Crystal record: Be2Hg3Se2Te3 (R3m)

This crystal was modelled from Be2Cd3Se2Te3 (R3m; itself made from CdTe by substitution) by replacing Cd by Hg.

How was it computed?
The geometry is from r2SCAN (VASP, 450 eV cutoff) under symmetry constraints. Single-point runs followed with the hybrid HSE06 (VASP). Values from PBEsol (VASP) follow a separate relaxation.

Computing times, on virtual CPUs of a shared Intel Xeon server
Method | k-points | One run
r2SCAN (VASP) | 6×6×6 | 2.7 min on 4 CPUs
PBEsol (VASP) | 6×6×6 | 2.4 min on 1 CPU
MGGAC (VASP) | 6×6×6 | 9.8 min on 1 CPU
SCAN (VASP) | 6×6×6 | 42 min on 2 CPUs
HSE06 (VASP) | 4×4×4 | 7.1 min on 16 CPUs
HSEsol (VASP) | 4×4×4 | 6.7 min on 16 CPUs
One run is the wall time to compute the 10-atom cell from scratch, at fixed geometry with those k-points, plus any analysis of its bands, orbitals and charges, which differs between methods.

A machine-learned potential finds that this structure, once disturbed, distorts and gains at least 36 meV per atom. Spin-orbit coupling is left out of the properties listed below, though the crystal holds Hg and Te.

Where are the atoms?
The crystal is trigonal, R3m (No. 160, hexagonal axes), with a = 4.255 Å, c = 53.390 Å. Its sites are Be 3a (0, 0, 0.0006), 3a (0, 0, 0.8021); Se 3a (0, 0, 0.5489), 3a (0, 0, 0.1461); Hg 3a (0, 0, 0.5976), 3a (0, 0, 0.1957), 3a (0, 0, 0.3993); Te 3a (0, 0, 0.9553), 3a (0, 0, 0.7570), 3a (0, 0, 0.3474).

What does the calculation predict?
Property | r2SCAN | HSE06 | PBEsol
Band gap (eV) | 0.04 | 0.45 | 0.00
Formation energy (eV/atom) | −0.236 | n/a | −0.165
Volume per atom (Å³) | 27.91 | n/a | 27.22

The r2SCAN gap is so narrow that the bands may be crossed or inverted. MGGAC in the program VASP disagrees on the band gap, giving 0.74 eV.

What is known of its stability?
At 0 K, the machine-learned potential PET-OMat-S finds it unstable, with imaginary vibration in a supercell of 40 atoms (down to 66i cm⁻¹).